Relaxed structures: Pt2PdNiSi4

In Pt2PdNiSi4, every Pt atom was replaced by Ge, Ru or Ir. Each began in the structure of Pt2PdNiSi4, and the atoms and the lattice relaxed within its symmetry.

Ge2PdNiSi4 (Pm), held on the lattice of Pt2PdNiSi4, relaxed in PBE:
{"group": "Pm", "cell": {"a": 5.493, "b": 3.544, "c": 5.973, "beta": 90.11}, "sites": [["Ge", "1a", 0.5086, 0, 0.7133], ["Ge", "1b", 0.4713, 0.5, 0.2627], ["Ni", "1b", 0.0473, 0.5, 0.1992], ["Pd", "1a", 0.9577, 0, 0.8133], ["Si", "1a", 0.1541, 0, 0.4324], ["Si", "1a", 0.7574, 0, 0.1644], ["Si", "1b", 0.2695, 0.5, 0.8765], ["Si", "1b", 0.8342, 0.5, 0.5382]]}
